Relaxed structures: Sc6AlSn

One point defect at a time was put into Sc6AlSn: Al-on-Sc antisite (next to 8 Sc and 4 Sn); Sn vacancy; Al-on-Sn antisite. The perfect cell has 32 atoms. Its lattice was held, and the atoms relaxed.

A neutral Al-on-Sc antisite (next to 8 Sc and 4 Sn) in Sc6AlSn (P4/mmm), 32-atom cell, relaxed in r2SCAN:
{"group": "I4/mmm", "cell": {"a": 8.934, "c": 17.884}, "sites": [["Al", "2a", 0, 0, 0], ["Al", "8f", 0.25, 0.25, 0.25], ["Sc", "2b", 0, 0, 0.5], ["Sc", "4c", 0, 0.5, 0], ["Sc", "4d", 0, 0.5, 0.25], ["Sc", "4e", 0, 0, 0.2551], ["Sc", "16n", 0, 0.241, 0.1254], ["Sc", "16n", 0, 0.255, 0.3738], ["Sn", "8h", 0.2491, 0.2491, 0.5]]}

A neutral Al-on-Sc antisite (next to 8 Sc and 4 Sn) in Sc6AlSn (P4/mmm), 32-atom cell, relaxed in PBEsol:
{"group": "I4/mmm", "cell": {"a": 8.817, "c": 17.64}, "sites": [["Al", "2a", 0, 0, 0], ["Al", "8f", 0.25, 0.25, 0.25], ["Sc", "2b", 0, 0, 0.5], ["Sc", "4c", 0, 0.5, 0], ["Sc", "4d", 0, 0.5, 0.25], ["Sc", "4e", 0, 0, 0.254], ["Sc", "16n", 0, 0.2429, 0.1256], ["Sc", "16n", 0, 0.2536, 0.3741], ["Sn", "8h", 0.2496, 0.2496, 0.5]]}

A neutral Sn vacancy in Sc6AlSn (P4/mmm), 32-atom cell, relaxed in r2SCAN:
{"group": "I4/mmm", "cell": {"a": 8.934, "c": 17.884}, "sites": [["Al", "4d", 0, 0.5, 0.25], ["Al", "4e", 0, 0, 0.2508], ["Sc", "8f", 0.25, 0.25, 0.25], ["Sc", "8h", 0.2491, 0.2491, 0.5], ["Sc", "16n", 0, 0.2492, 0.1287], ["Sc", "16n", 0, 0.2539, 0.3696], ["Sn", "2a", 0, 0, 0], ["Sn", "4c", 0, 0.5, 0]]}

A neutral Sn vacancy in Sc6AlSn (P4/mmm), 32-atom cell, relaxed in PBEsol:
{"group": "I4/mmm", "cell": {"a": 8.817, "c": 17.64}, "sites": [["Al", "4d", 0, 0.5, 0.25], ["Al", "4e", 0, 0, 0.2505], ["Sc", "8f", 0.25, 0.25, 0.25], ["Sc", "8h", 0.2492, 0.2492, 0.5], ["Sc", "16n", 0, 0.25, 0.1277], ["Sc", "16n", 0, 0.2534, 0.3702], ["Sn", "2a", 0, 0, 0], ["Sn", "4c", 0, 0.5, 0]]}

A neutral Al-on-Sn antisite in Sc6AlSn (P4/mmm), 32-atom cell, relaxed in r2SCAN:
{"group": "I4/mmm", "cell": {"a": 8.934, "c": 17.884}, "sites": [["Al", "2b", 0, 0, 0.5], ["Al", "4d", 0, 0.5, 0.25], ["Al", "4e", 0, 0, 0.2499], ["Sc", "8f", 0.25, 0.25, 0.25], ["Sc", "8h", 0.244, 0.244, 0.5], ["Sc", "16n", 0, 0.2479, 0.3728], ["Sc", "16n", 0, 0.2481, 0.1283], ["Sn", "2a", 0, 0, 0], ["Sn", "4c", 0, 0.5, 0]]}

A neutral Al-on-Sn antisite in Sc6AlSn (P4/mmm), 32-atom cell, relaxed in PBEsol:
{"group": "I4/mmm", "cell": {"a": 8.817, "c": 17.64}, "sites": [["Al", "2b", 0, 0, 0.5], ["Al", "4d", 0, 0.5, 0.25], ["Al", "4e", 0, 0, 0.25], ["Sc", "8f", 0.25, 0.25, 0.25], ["Sc", "8h", 0.2456, 0.2456, 0.5], ["Sc", "16n", 0, 0.2481, 0.3734], ["Sc", "16n", 0, 0.2488, 0.1276], ["Sn", "2a", 0, 0, 0], ["Sn", "4c", 0, 0.5, 0]]}
